Relaxed structures: Eu3ScPt4

In Eu3ScPt4, every Sc atom was replaced by Mg or Ti. Each began in the structure of Eu3ScPt4, and the atoms and the lattice relaxed within its symmetry.

Eu3MgPt4 (P4/mmm), spin-polarized, relaxed in HSE06:
{"group": "P4/mmm", "cell": {"a": 3.468, "c": 14.359}, "sites": [["Eu", "1a", 0, 0, 0], ["Eu", "2g", 0, 0, 0.2631], ["Mg", "1b", 0, 0, 0.5], ["Pt", "2h", 0.5, 0.5, 0.1321], ["Pt", "2h", 0.5, 0.5, 0.4025]]}

Eu3TiPt4 (P4/mmm), spin-polarized, relaxed in HSE06:
{"group": "P4/mmm", "cell": {"a": 3.358, "c": 15.075}, "sites": [["Eu", "1a", 0, 0, 0], ["Eu", "2g", 0, 0, 0.2599], ["Pt", "2h", 0.5, 0.5, 0.1305], ["Pt", "2h", 0.5, 0.5, 0.4095], ["Ti", "1b", 0, 0, 0.5]]}
